Relaxed structures: GeSiO4

A uniaxial stress strained GeSiO4 along [001]. Positive strain is tensile. Indices refer to the conventional cell of the ordered crystal (Cmmm). On the tetragonal axes of the simpler crystal in which Si and Ge aren't told apart, [001] is of the type <001>. The atoms and the rest of the lattice relaxed, so that the only stress is the imposed one.

GeSiO4 (Cmmm), -1.2% uniaxial strain along [001], relaxed in PBEsol (Quantum ESPRESSO):
{"group": "Cmmm", "cell": {"a": 6.08, "b": 6.141, "c": 2.746}, "sites": [["Ge", "2c", 0, 0.5, 0.5], ["O", "4g", 0.2031, 0.5, 0], ["O", "4j", 0, 0.1854, 0.5], ["Si", "2a", 0, 0, 0]]}

GeSiO4 (Cmmm), +1.2% uniaxial strain along [001], relaxed in PBEsol (Quantum ESPRESSO):
{"group": "Cmmm", "cell": {"a": 6.027, "b": 6.1, "c": 2.812}, "sites": [["Ge", "2c", 0, 0.5, 0.5], ["O", "4g", 0.2034, 0.5, 0], ["O", "4j", 0, 0.186, 0.5], ["Si", "2a", 0, 0, 0]]}

GeSiO4 (Cmmm), +2.4% uniaxial strain along [001], relaxed in PBEsol (Quantum ESPRESSO):
{"group": "Cmmm", "cell": {"a": 6.002, "b": 6.08, "c": 2.846}, "sites": [["Ge", "2c", 0, 0.5, 0.5], ["O", "4g", 0.2036, 0.5, 0], ["O", "4j", 0, 0.1863, 0.5], ["Si", "2a", 0, 0, 0]]}

GeSiO4 (Cmmm), +2.4% uniaxial strain along [001], other dimensions held, relaxed in PBEsol (Quantum ESPRESSO):
{"group": "Cmmm", "cell": {"a": 6.053, "b": 6.119, "c": 2.846}, "sites": [["Ge", "2c", 0, 0.5, 0.5], ["O", "4g", 0.2031, 0.5, 0], ["O", "4j", 0, 0.1857, 0.5], ["Si", "2a", 0, 0, 0]]}
